Relaxed structures: InTaO4

The amount of H in InTaO4 was varied, by putting it in place of one O atom (next to 1 In and 2 Ta) in cells of 48, 24 and 12 atoms. In each cell the atoms and the lattice relaxed.

H substituting for O (next to 1 In and 2 Ta) in InTaO4 (P2/c), 3.12% H, spin-polarized, relaxed in r2SCAN:
48
Lattice="4.7393 -5.8051 5.1853 -4.7311 -5.7803 -5.1647 4.9879 5.7984 -5.1832" pbc="T T T"
In 0.236 -0.979 -9.027
O -1.188 -2.267 -8.091
O 1.364 -0.7 -7.239
Ta 2.583 -1.89 -6.452
O 3.843 -0.696 -5.685
O 3.537 2.264 -5.576
O -1.208 -3.465 -5.535
O 3.609 -3.492 -5.476
O 1.509 -2.291 -4.834
O 1.263 -5.098 -4.655
O -3.597 -5.033 -4.619
O 1.302 0.683 -4.599
Ta -2.239 -3.879 -3.958
In 0.091 -6.834 -3.877
Ta 2.519 -3.902 -3.867
In 0.106 -1.001 -3.879
In 4.944 -1.046 -3.895
Ta 2.52 1.899 -3.863
O -1.107 -5.085 -3.063
O 3.733 -5.123 -3.117
O 3.795 0.708 -3.113
O -1.314 -8.094 -2.889
O -1.297 -2.315 -2.914
O 3.547 -2.315 -2.884
H 6.343 -3.455 -2.373
O 1.44 -3.494 -2.242
O 6.31 2.282 -2.244
O 1.22 -6.479 -2.078
O 6.066 -0.803 -2.082
O 1.206 -0.69 -2.04
Ta 2.483 -7.638 -1.292
In 0.042 -4.777 -1.274
In 4.935 -4.688 -1.29
Ta 2.44 -1.902 -1.269
Ta 7.382 -1.901 -1.278
In 4.919 0.98 -1.315
O 3.717 -6.464 -0.5
O 3.684 -0.684 -0.5
O 8.566 -0.694 -0.518
O 3.441 -3.466 -0.28
O 1.415 -8.082 0.331
O 1.342 -2.292 0.345
O 6.255 -2.318 0.324
O 1.151 -5.106 0.532
Ta 2.397 -3.911 1.314
O 3.633 -5.111 2.105
O 6.195 -3.496 2.931
In 4.777 -4.748 3.897

H substituting for O (next to 1 In and 2 Ta) in InTaO4 (P2/c), 3.12% H, spin-polarized, relaxed in PBEsol:
48
Lattice="4.7393 -5.808 5.178 -4.7283 -5.782 -5.1587 4.9814 5.7989 -5.1725" pbc="T T T"
In 0.235 -0.979 -9.011
O -1.191 -2.271 -8.082
O 1.362 -0.699 -7.226
Ta 2.579 -1.897 -6.44
O 3.84 -0.698 -5.676
O 3.531 2.265 -5.568
O -1.208 -3.468 -5.533
O 3.604 -3.491 -5.469
O 1.507 -2.298 -4.823
O 1.26 -5.103 -4.646
O -3.593 -5.031 -4.607
O 1.303 0.682 -4.594
Ta -2.233 -3.871 -3.96
In 0.089 -6.837 -3.874
Ta 2.516 -3.9 -3.86
In 0.106 -0.998 -3.873
In 4.938 -1.049 -3.887
Ta 2.518 1.903 -3.854
O -1.11 -5.083 -3.059
O 3.731 -5.127 -3.115
O 3.794 0.707 -3.108
O -1.312 -8.1 -2.888
O -1.305 -2.319 -2.915
O 3.545 -2.324 -2.879
H 6.334 -3.452 -2.351
O 1.437 -3.491 -2.236
O 6.305 2.287 -2.236
O 1.218 -6.482 -2.076
O 6.059 -0.811 -2.077
O 1.205 -0.689 -2.035
Ta 2.48 -7.645 -1.291
In 0.044 -4.781 -1.271
In 4.939 -4.687 -1.293
Ta 2.438 -1.908 -1.266
Ta 7.376 -1.909 -1.27
In 4.921 0.974 -1.314
O 3.715 -6.471 -0.499
O 3.68 -0.683 -0.499
O 8.563 -0.695 -0.515
O 3.442 -3.462 -0.283
O 1.417 -8.092 0.336
O 1.343 -2.298 0.349
O 6.248 -2.329 0.325
O 1.153 -5.109 0.532
Ta 2.398 -3.907 1.311
O 3.633 -5.113 2.102
O 6.194 -3.496 2.933
In 4.775 -4.752 3.894

H substituting for O (next to 1 In and 2 Ta) in InTaO4 (P2/c), 6.25% H, relaxed in r2SCAN:
24
Lattice="-4.7551 0.0135 -5.1758 5.002 0.0075 -5.1637 4.8823 -5.8023 0.0181" pbc="T T T"
In 0.216 -1.01 -9.056
Ta 2.64 -3.897 -9.021
O 3.882 -5.115 -8.293
O 3.698 -2.314 -8.057
O 1.582 -3.511 -7.392
O 1.353 -0.719 -7.264
In 5.11 -4.693 -6.501
Ta 2.579 -1.88 -6.445
O 3.838 -0.695 -5.676
O -1.043 -0.642 -5.678
O -1.334 -3.513 -5.557
O 3.617 -3.47 -5.473
O 1.49 -2.285 -4.824
O 6.394 -2.307 -4.839
O 1.267 -5.053 -4.607
O 6.154 -5.117 -4.6
Ta 2.603 -3.883 -3.913
In 0.084 -1.002 -3.862
O 3.762 -5.093 -3.032
O 3.552 -2.319 -2.889
H 1.456 -3.436 -2.333
O 1.203 -0.769 -2.046
Ta 2.526 -1.865 -1.253
In 4.918 -4.786 -1.249

H substituting for O (next to 1 In and 2 Ta) in InTaO4 (P2/c), 6.25% H, relaxed in PBEsol:
24
Lattice="-4.7568 0.0137 -5.167 4.9996 0.0054 -5.1512 4.8833 -5.806 0.0189" pbc="T T T"
Ta 2.637 -3.898 -9.001
In 0.212 -1.014 -9.037
O 3.879 -5.121 -8.278
O 3.693 -2.323 -8.041
O 1.58 -3.51 -7.373
O 1.352 -0.722 -7.249
In 5.121 -4.693 -6.494
Ta 2.576 -1.888 -6.43
O 3.836 -0.698 -5.665
O -1.044 -0.64 -5.668
O -1.338 -3.512 -5.549
O 3.618 -3.471 -5.466
O 1.49 -2.294 -4.808
O 6.391 -2.319 -4.826
O 1.268 -5.055 -4.593
O 6.154 -5.124 -4.587
Ta 2.605 -3.88 -3.909
In 0.081 -1.003 -3.854
O 3.758 -5.095 -3.025
O 3.545 -2.326 -2.884
H 1.455 -3.426 -2.326
O 1.2 -0.772 -2.039
In 4.917 -4.79 -1.243
Ta 2.526 -1.868 -1.247

H substituting for O (next to 1 In and 2 Ta) in InTaO4 (P2/c), 12.5% H, relaxed in r2SCAN:
12
Lattice="-4.9157 0.0035 -0.0067 0.124 0.0319 -5.1821 0.0043 -5.8168 0.0361" pbc="T T T"
O -3.396 -2.258 -4.847
O -3.672 -5.029 -4.516
Ta -2.297 -3.874 -3.902
In 0.093 -0.979 -3.881
O -1.182 -5.129 -3.058
O -1.312 -2.335 -2.891
H -3.422 -3.439 -2.311
O -3.695 -0.821 -2.079
In -4.795 -4.738 -1.297
Ta -2.381 -1.873 -1.254
O -1.176 -0.671 -0.507
O -1.488 -3.543 -0.372

H substituting for O (next to 1 In and 2 Ta) in InTaO4 (P2/c), 12.5% H, relaxed in PBEsol:
12
Lattice="-4.9186 0.0064 -0.0098 0.1208 0.0315 -5.1685 0.0077 -5.8177 0.0357" pbc="T T T"
O -3.4 -2.266 -4.834
O -3.673 -5.028 -4.497
Ta -2.294 -3.869 -3.897
In 0.09 -0.981 -3.872
O -1.186 -5.13 -3.052
O -1.32 -2.339 -2.886
H -3.427 -3.423 -2.303
O -3.699 -0.825 -2.076
In -4.783 -4.732 -1.302
Ta -2.383 -1.875 -1.249
O -1.176 -0.668 -0.508
O -1.49 -3.544 -0.381
